Computed properties of ReNiPt4Ga2 (R-3m)

This crystal was built from ReMnPt4Ga2 (R-3m; itself made from Co2MnGa by substitution) by replacing Mn by Ni.

The geometry is from PBEsol (VASP, 500 eV cutoff) under symmetry constraints. Values from the machine-learned potential PET-OMat-S follow a separate relaxation.

Computing times, on virtual CPUs of a shared server
Method | k-points | Work | Runs | Total CPU time
PBEsol (VASP) | 10×10×10 | 4 cells of 8 atoms, relaxed | 40 | 15 h
PET-OMat-S | n/a | 4 cells of 8 atoms, relaxed, some with phonons and elastic constants | 82 | 0.3 min
This crystal was computed as one of a series. A total includes any relaxation, mostly from another method's geometry, and further runs for band edges, spin states, other properties or references, whose cells and meshes can differ.

A machine-learned potential finds that this structure, once disturbed, distorts and gains at least 178 meV per atom. The density of states is a broadened average over interpolated bands, and can be 20% or more from the value at the Fermi level itself. In a related crystal, the spin moment per atom still moved on a denser k-mesh. The spins were started parallel, and another order may lie lower.

Trigonal, R-3m (No. 166, hexagonal axes), with a = 4.271 Å, c = 21.811 Å
Ni 3a (0, 0, 0)
Ga 6c (0, 0, 0.2479)
Re 3b (0, 0, 1/2)
Pt 6c (0, 0, 0.3737), 6c (0, 0, 0.1135)

Method | Formation energy (eV/atom) | Spin moment per atom (μB) | Volume per atom (Å³) | Density of states at E_F (states/eV per atom)
PBEsol | −0.089 | 0.18 | 14.36 | 0.93
PET-OMat-S | −0.096 | n/a | 14.97 | n/a

It has no band gap in PBEsol, and the states at the Fermi level are mainly Pt d, Re d and Ni d.

At 0 K, PET-OMat-S finds it unstable against strain.